Relaxed structures: Ca2Ti3O8

In Ca2Ti3O8, one Ca atom in 8 was replaced by Sc or In. All runs used one cell of 52 atoms, in which the atoms and the lattice relaxed.

Ca2Ti3O8 (C2/m), relaxed in r2SCAN:
{"group": "C2/m", "cell": {"a": 11.134, "b": 6.07, "c": 5.05, "beta": 110.52}, "sites": [["Ca", "4i", 0.2253, 0.5, 0.1618], ["O", "4i", 0.0994, 0, 0.4054], ["O", "4i", 0.1035, 0.5, 0.4519], ["O", "8j", 0.1037, 0.2201, 0.8932], ["Ti", "2a", 0, 0, 0], ["Ti", "4h", 0, 0.2662, 0.5]]}

Ca2Ti3O8 (C2/m), relaxed in r2SCAN+D3(BJ)-ATM:
{"group": "C2/m", "cell": {"a": 11.092, "b": 6.056, "c": 5.04, "beta": 110.52}, "sites": [["Ca", "4i", 0.2253, 0.5, 0.1617], ["O", "4i", 0.0998, 0, 0.4057], ["O", "4i", 0.104, 0.5, 0.4525], ["O", "8j", 0.104, 0.2203, 0.8936], ["Ti", "2a", 0, 0, 0], ["Ti", "4h", 0, 0.2662, 0.5]]}

Ca2Ti3O8 (C2/m), relaxed in r2SCAN0:
{"group": "C2/m", "cell": {"a": 11.094, "b": 6.034, "c": 5.024, "beta": 110.49}, "sites": [["Ca", "4i", 0.2249, 0.5, 0.162], ["O", "4i", 0.0987, 0, 0.4049], ["O", "4i", 0.103, 0.5, 0.4529], ["O", "8j", 0.103, 0.2197, 0.8923], ["Ti", "2a", 0, 0, 0], ["Ti", "4h", 0, 0.2661, 0.5]]}

Sc substituting for Ca in Ca2Ti3O8 (C2/m), 1 in 8, spin-polarized, relaxed in r2SCAN:
52
Lattice="1.761 6.0558 -4.7263 -1.761 6.0558 4.7263 11.0245 0 -0.0226" pbc="T T T"
Ca 9.46 6.056 -3.945
O 2.241 6.056 -2.749
O 7.55 6.056 -2.614
Ti 0.917 4.453 -2.363
Ti 6.33 4.629 -2.354
Ti 6.33 7.483 -2.354
Ti 0.917 7.659 -2.363
O 10.696 3.044 -2.129
O 10.696 9.067 -2.129
O 5.044 6.056 -2.016
O 5.101 3 -1.941
O 10.68 6.056 -1.933
O 5.101 9.111 -1.941
Ca 8.823 3.009 -0.791
Sc 3.263 6.056 -0.76
Ca 8.823 9.103 -0.791
O 1.352 1.333 -0.499
O 6.824 1.682 -0.513
O 6.848 4.34 -0.516
O 1.492 4.79 -0.51
O 1.492 7.322 -0.51
O 6.848 7.772 -0.516
O 6.824 10.429 -0.513
O 1.352 10.779 -0.499
Ti 5.502 3.005 -0.025
Ti 0.007 6.056 0.022
Ti 5.502 9.106 -0.025
O 4.134 4.474 0.401
O 4.134 7.637 0.401
O 9.705 1.324 0.498
O 4.13 1.715 0.508
O 9.724 4.715 0.456
O 9.724 7.396 0.456
O 4.13 10.397 0.508
O 9.705 10.788 0.498
Ca 2.194 3.047 0.742
Ca 7.711 6.056 0.73
Ca 2.194 9.065 0.742
O 5.854 3.05 1.894
O 0.4 6.056 1.929
O 5.854 9.061 1.894
O 0.372 3.038 2.132
O 5.865 6.056 2.125
O 0.372 9.073 2.132
Ti 4.616 4.648 2.331
Ti 4.616 7.463 2.331
Ti -0.862 4.439 2.372
Ti -0.862 7.672 2.372
O 3.376 6.056 2.568
O 8.881 6.056 2.785
Ca 1.557 6.056 3.96
Ti -1.739 6.056 4.713

Sc substituting for Ca in Ca2Ti3O8 (C2/m), 1 in 8, spin-polarized, relaxed in PBEsol:
52
Lattice="1.7495 6.0309 -4.7069 -1.7495 6.0309 4.7069 10.9642 0 -0.0183" pbc="T T T"
Ca 9.413 6.031 -3.928
O 2.233 6.031 -2.735
O 7.51 6.031 -2.61
Ti 0.911 4.435 -2.353
Ti 0.911 7.627 -2.353
Ti 6.294 4.609 -2.341
Ti 6.294 7.453 -2.341
O 10.633 3.032 -2.108
O 10.633 9.03 -2.108
O 5.012 6.031 -2.001
O 5.067 2.989 -1.934
O 10.615 6.031 -1.924
O 5.067 9.073 -1.934
Ca 8.767 2.996 -0.782
Sc 3.238 6.031 -0.757
Ca 8.767 9.066 -0.782
O 1.352 1.328 -0.492
O 6.795 1.674 -0.506
O 6.819 4.323 -0.508
O 1.489 4.77 -0.505
O 1.489 7.292 -0.505
O 6.819 7.738 -0.508
O 6.795 10.387 -0.506
O 1.352 10.734 -0.492
Ti 5.472 2.991 -0.022
Ti 0.005 6.031 0.022
Ti 5.472 9.071 -0.022
O 4.108 4.456 0.399
O 4.108 7.605 0.399
O 9.643 1.319 0.497
O 4.101 1.708 0.503
O 9.663 4.695 0.456
O 9.663 7.367 0.456
O 4.101 10.354 0.503
O 9.643 10.743 0.497
Ca 2.189 3.036 0.739
Ca 7.676 6.031 0.728
Ca 2.189 9.026 0.739
O 5.828 3.036 1.892
O 0.404 6.031 1.925
O 5.828 9.026 1.892
O 0.375 3.026 2.117
O 5.84 6.031 2.113
O 0.375 9.036 2.117
Ti 4.592 4.628 2.322
Ti 4.592 7.433 2.322
Ti -0.857 4.423 2.364
Ti -0.857 7.639 2.364
O 3.354 6.031 2.564
O 8.829 6.031 2.776
Ca 1.545 6.031 3.947
Ti -1.728 6.031 4.696

Sc substituting for Ca in Ca2Ti3O8 (C2/m), 1 in 8, spin-polarized, relaxed in r2SCAN+D3(BJ)-ATM:
52
Lattice="1.7559 6.0424 -4.7166 -1.7559 6.0424 4.7166 10.9851 0 -0.0256" pbc="T T T"
Ca 9.428 6.042 -3.94
O 2.237 6.042 -2.743
O 7.529 6.042 -2.608
Ti 0.913 4.442 -2.358
Ti 0.913 7.643 -2.358
Ti 6.309 4.618 -2.35
Ti 6.309 7.466 -2.35
O 10.653 3.037 -2.13
O 10.653 9.048 -2.13
O 5.024 6.042 -2.014
O 5.079 2.994 -1.94
O 10.637 6.042 -1.933
O 5.079 9.091 -1.94
Ca 8.791 3.001 -0.79
Sc 3.253 6.042 -0.76
Ca 8.791 9.083 -0.79
O 1.349 1.331 -0.496
O 6.802 1.677 -0.513
O 6.826 4.331 -0.514
O 1.486 4.778 -0.508
O 1.486 7.307 -0.508
O 6.826 7.754 -0.514
O 6.802 10.408 -0.513
O 1.349 10.754 -0.496
Ti 5.482 2.998 -0.026
Ti 0.007 6.042 0.02
Ti 5.482 9.087 -0.026
O 4.119 4.464 0.397
O 4.119 7.62 0.397
O 9.667 1.322 0.493
O 4.114 1.709 0.504
O 9.687 4.704 0.451
O 9.687 7.381 0.451
O 4.114 10.375 0.504
O 9.667 10.763 0.493
Ca 2.186 3.04 0.74
Ca 7.684 6.042 0.726
Ca 2.186 9.045 0.74
O 5.837 3.043 1.89
O 0.402 6.042 1.926
O 5.837 9.042 1.89
O 0.374 3.032 2.13
O 5.849 6.042 2.121
O 0.374 9.053 2.13
Ti 4.599 4.638 2.324
Ti 4.599 7.447 2.324
Ti -0.861 4.432 2.367
Ti -0.861 7.653 2.367
O 3.359 6.042 2.557
O 8.845 6.042 2.775
Ca 1.551 6.042 3.951
Ti -1.734 6.042 4.707

In substituting for Ca in Ca2Ti3O8 (C2/m), 1 in 8, relaxed in r2SCAN:
52
Lattice="1.7646 6.061 -4.7312 -1.7646 6.061 4.7312 11.0627 0 -0.0168" pbc="T T T"
Ca 9.496 6.061 -3.948
O 2.223 6.061 -2.776
O 7.588 6.061 -2.617
Ti 0.899 4.443 -2.367
Ti 6.376 4.626 -2.365
Ti 6.376 7.496 -2.365
Ti 0.899 7.679 -2.367
O 10.722 3.039 -2.132
O 10.722 9.083 -2.132
O 5.088 6.061 -2.049
O 5.127 3.007 -1.936
O 10.698 6.061 -1.929
O 5.127 9.115 -1.936
Ca 8.854 3.013 -0.784
In 3.319 6.061 -0.766
Ca 8.854 9.109 -0.784
O 1.352 1.334 -0.503
O 6.858 1.687 -0.505
O 6.875 4.347 -0.512
O 1.457 4.774 -0.517
O 1.457 7.348 -0.517
O 6.875 7.775 -0.512
O 6.858 10.435 -0.505
O 1.352 10.788 -0.503
Ti 5.531 3.012 -0.023
Ti 11.045 6.061 -0.005
Ti 5.531 9.11 -0.023
O 4.155 4.447 0.427
O 4.155 7.675 0.427
O 9.738 1.327 0.504
O 4.155 1.716 0.506
O 9.75 4.719 0.465
O 9.75 7.403 0.465
O 4.155 10.406 0.506
O 9.738 10.795 0.504
Ca 7.735 6.061 0.743
Ca 2.2 3.042 0.753
Ca 2.2 9.08 0.753
O 5.88 3.049 1.904
O 0.392 6.061 1.925
O 5.88 9.073 1.904
O 0.366 3.043 2.133
O 5.884 6.061 2.13
O 0.366 9.079 2.133
Ti -0.864 4.45 2.374
Ti 4.638 4.652 2.354
Ti 4.638 7.47 2.354
Ti -0.864 7.672 2.374
O 3.399 6.061 2.584
O 8.915 6.061 2.797
Ca 1.565 6.061 3.964
Ti -1.743 6.061 4.724

In substituting for Ca in Ca2Ti3O8 (C2/m), 1 in 8, relaxed in PBEsol:
52
Lattice="1.7536 6.0363 -4.7135 -1.7536 6.0363 4.7135 11.0098 0 -0.0109" pbc="T T T"
Ca 9.457 6.036 -3.932
O 2.209 6.036 -2.769
O 7.558 6.036 -2.611
Ti 0.889 4.424 -2.359
Ti 6.349 4.605 -2.356
Ti 6.349 7.467 -2.356
Ti 0.889 7.648 -2.359
O 10.664 3.025 -2.112
O 10.664 9.048 -2.112
O 5.065 6.036 -2.039
O 5.099 2.996 -1.927
O 10.638 6.036 -1.92
O 5.099 9.077 -1.927
Ca 8.806 3.001 -0.774
In 3.301 6.036 -0.76
Ca 8.806 9.072 -0.774
O 1.353 1.329 -0.498
O 6.834 1.679 -0.497
O 6.849 4.331 -0.504
O 1.449 4.751 -0.511
O 1.449 7.322 -0.511
O 6.849 7.741 -0.504
O 6.834 10.393 -0.497
O 1.353 10.743 -0.498
Ti 5.506 3.002 -0.02
Ti 10.986 6.036 -0.001
Ti 5.506 9.07 -0.02
O 4.133 4.423 0.43
O 4.133 7.65 0.43
O 9.683 1.322 0.503
O 4.131 1.708 0.503
O 9.693 4.699 0.467
O 9.693 7.374 0.467
O 4.131 10.364 0.503
O 9.683 10.75 0.503
Ca 7.705 6.036 0.744
Ca 2.195 3.029 0.751
Ca 2.195 9.044 0.751
O 5.859 3.034 1.904
O 0.394 6.036 1.92
O 5.859 9.038 1.904
O 0.367 3.03 2.117
O 5.861 6.036 2.119
O 0.367 9.042 2.117
Ti -0.859 4.434 2.366
Ti 4.619 4.632 2.351
Ti 4.619 7.441 2.351
Ti -0.859 7.639 2.366
O 3.382 6.036 2.582
O 8.869 6.036 2.79
Ca 1.552 6.036 3.953
Ti -1.734 6.036 4.707

In substituting for Ca in Ca2Ti3O8 (C2/m), 1 in 8, relaxed in r2SCAN+D3(BJ)-ATM:
52
Lattice="1.76 6.0472 -4.7222 -1.76 6.0472 4.7222 11.0237 0 -0.0206" pbc="T T T"
Ca 9.464 6.047 -3.945
O 2.218 6.047 -2.769
O 7.569 6.047 -2.612
Ti 0.895 4.434 -2.363
Ti 6.356 4.615 -2.363
Ti 6.356 7.479 -2.363
Ti 0.895 7.66 -2.363
O 10.679 3.032 -2.135
O 10.679 9.063 -2.135
O 5.069 6.047 -2.05
O 5.107 3 -1.935
O 10.657 6.047 -1.93
O 5.107 9.094 -1.935
Ca 8.823 3.006 -0.785
In 3.308 6.047 -0.767
Ca 8.823 9.088 -0.785
O 1.349 1.332 -0.5
O 6.836 1.682 -0.505
O 6.853 4.338 -0.512
O 1.451 4.762 -0.513
O 1.451 7.332 -0.513
O 6.853 7.756 -0.512
O 6.836 10.413 -0.505
O 1.349 10.762 -0.5
Ti 5.511 3.008 -0.025
Ti 11.007 6.047 -0.008
Ti 5.511 9.087 -0.025
O 4.14 4.437 0.422
O 4.14 7.658 0.422
O 9.702 1.325 0.498
O 4.139 1.711 0.502
O 9.714 4.707 0.46
O 9.714 7.388 0.46
O 4.139 10.384 0.502
O 9.702 10.77 0.498
Ca 7.708 6.047 0.738
Ca 2.192 3.035 0.75
Ca 2.192 9.06 0.75
O 5.863 3.042 1.9
O 0.394 6.047 1.922
O 5.863 9.053 1.9
O 0.368 3.035 2.132
O 5.867 6.047 2.126
O 0.368 9.06 2.132
Ti 4.621 4.641 2.348
Ti 4.621 7.454 2.348
Ti -0.862 4.439 2.369
Ti -0.862 7.656 2.369
O 3.382 6.047 2.572
O 8.878 6.047 2.788
Ca 1.558 6.047 3.956
Ti -1.738 6.047 4.713
